Relaxed structures: PtSn2

In PtSn2, a fraction x of the Sn atoms was replaced by Al. Every composition used one cell of 12 atoms with 8 of these sites, and the atoms and the lattice relaxed.

Pt4Al3Sn5 (P-43m), relaxed in PBEsol (VASP):
{"group": "P-43m", "cell": {"a": 6.232}, "sites": [["Al", "3d", 0, 0, 0.5], ["Pt", "4e", 0.243, 0.243, 0.757], ["Sn", "1a", 0, 0, 0], ["Sn", "1b", 0.5, 0.5, 0.5], ["Sn", "3c", 0, 0.5, 0.5]]}

Pt4Al3Sn5 (P-43m), relaxed in r2SCAN-L (VASP):
{"group": "P-43m", "cell": {"a": 6.281}, "sites": [["Al", "3d", 0, 0, 0.5], ["Pt", "4e", 0.2421, 0.2421, 0.7579], ["Sn", "1a", 0, 0, 0], ["Sn", "1b", 0.5, 0.5, 0.5], ["Sn", "3c", 0, 0.5, 0.5]]}

PtAlSn (F-43m), relaxed in PBEsol (VASP):
{"group": "F-43m", "cell": {"a": 6.152}, "sites": [["Al", "4d", 0.25, 0.25, 0.75], ["Pt", "4a", 0, 0, 0], ["Sn", "4c", 0.25, 0.25, 0.25]]}

PtAlSn (F-43m), relaxed in LDA (Quantum ESPRESSO):
{"group": "F-43m", "cell": {"a": 6.106}, "sites": [["Al", "4d", 0.25, 0.25, 0.75], ["Pt", "4a", 0, 0, 0], ["Sn", "4c", 0.25, 0.25, 0.25]]}

PtAlSn (F-43m), relaxed in r2SCAN-L (VASP):
{"group": "F-43m", "cell": {"a": 6.192}, "sites": [["Al", "4d", 0.25, 0.25, 0.75], ["Pt", "4a", 0, 0, 0], ["Sn", "4c", 0.25, 0.25, 0.25]]}

Pt4Al7Sn (P-43m), relaxed in PBEsol (VASP):
{"group": "P-43m", "cell": {"a": 5.963}, "sites": [["Al", "1a", 0, 0, 0], ["Al", "3c", 0, 0.5, 0.5], ["Al", "3d", 0, 0, 0.5], ["Pt", "4e", 0.2434, 0.2434, 0.2434], ["Sn", "1b", 0.5, 0.5, 0.5]]}

Pt4Al7Sn (P-43m), relaxed in r2SCAN-L (VASP):
{"group": "P-43m", "cell": {"a": 5.986}, "sites": [["Al", "1a", 0, 0, 0], ["Al", "3c", 0, 0.5, 0.5], ["Al", "3d", 0, 0, 0.5], ["Pt", "4e", 0.2426, 0.2426, 0.2426], ["Sn", "1b", 0.5, 0.5, 0.5]]}

PtAl2 (Fm-3m), relaxed in r2SCAN-L (VASP):
{"group": "Fm-3m", "cell": {"a": 5.908}, "sites": [["Al", "8c", 0.25, 0.25, 0.25], ["Pt", "4a", 0, 0, 0]]}
